Relaxed structures: NaFeSn2O6

In NaFeSn2O6, the spins of the Fe atoms were started parallel, alternating in sign from one plane of Fe to the next, or absent. Indices refer to the conventional cell of the ordered crystal (C2/c). The atoms, the lattice and the sizes of the moments relaxed in each state.

NaFeSn2O6 (C2/c), spins ferromagnetic, relaxed in r2SCAN (VASP):
{"group": "C2/c", "cell": {"a": 11.514, "b": 8.98, "c": 5.778, "beta": 112.08}, "sites": [["Fe", "4e", 0, 0.0752, 0.75], ["Na", "4e", 0, 0.2973, 0.25], ["O", "8f", 0.0855, 0.0889, 0.1367], ["O", "8f", 0.1546, 0.4545, 0.476], ["O", "8f", 0.1556, 0.1959, 0.7967], ["Sn", "8f", 0.2362, 0.3971, 0.8349]]}

NaFeSn2O6 (C2/c), spins ferromagnetic, relaxed in PBEsol (VASP):
{"group": "C2/c", "cell": {"a": 11.519, "b": 8.97, "c": 5.794, "beta": 111.72}, "sites": [["Fe", "4e", 0, 0.0765, 0.25], ["Na", "4e", 0, 0.2989, 0.75], ["O", "8f", 0.0843, 0.0884, 0.6353], ["O", "8f", 0.1542, 0.4549, 0.9802], ["O", "8f", 0.1556, 0.1957, 0.2972], ["Sn", "8f", 0.2374, 0.3981, 0.3381]]}

NaFeSn2O6 (C2/c), spins alternating (001) planes, relaxed in r2SCAN (VASP):
{"group": "C2/c", "cell": {"a": 11.474, "b": 8.983, "c": 5.795, "beta": 112.0}, "sites": [["Fe", "4e", 0, 0.0757, 0.25], ["Na", "4e", 0, 0.296, 0.75], ["O", "8f", 0.0852, 0.0873, 0.6357], ["O", "8f", 0.1543, 0.4544, 0.9771], ["O", "8f", 0.1554, 0.1964, 0.2975], ["Sn", "8f", 0.236, 0.3976, 0.3354]]}

NaFeSn2O6 (C2/c), spins alternating (001) planes, relaxed in PBEsol (VASP):
{"group": "C2/c", "cell": {"a": 11.465, "b": 8.978, "c": 5.807, "beta": 111.63}, "sites": [["Fe", "4e", 0, 0.0762, 0.25], ["Na", "4e", 0, 0.2976, 0.75], ["O", "8f", 0.0839, 0.0862, 0.6346], ["O", "8f", 0.1535, 0.4549, 0.9817], ["O", "8f", 0.1552, 0.1963, 0.2979], ["Sn", "8f", 0.237, 0.3985, 0.3391]]}

NaFeSn2O6 (C2/c), no spin, relaxed in r2SCAN (VASP):
{"group": "C2/c", "cell": {"a": 12.728, "b": 7.605, "c": 5.453, "beta": 113.04}, "sites": [["Fe", "4e", 0, 0.0837, 0.25], ["Na", "4e", 0, 0.3388, 0.75], ["O", "8f", 0.0755, 0.0874, 0.0052], ["O", "8f", 0.1314, 0.247, 0.4454], ["O", "8f", 0.2074, 0.4058, 0.0492], ["Sn", "8f", 0.2357, 0.1489, 0.2474]]}

NaFeSn2O6 (C2/c), no spin, relaxed in PBEsol (VASP):
{"group": "C2/c", "cell": {"a": 12.709, "b": 7.608, "c": 5.474, "beta": 113.57}, "sites": [["Fe", "4e", 0, 0.0827, 0.25], ["Na", "4e", 0, 0.343, 0.75], ["O", "8f", 0.0733, 0.0888, 0.0028], ["O", "8f", 0.1291, 0.2456, 0.4405], ["O", "8f", 0.2057, 0.4066, 0.0474], ["Sn", "8f", 0.2363, 0.1495, 0.2472]]}
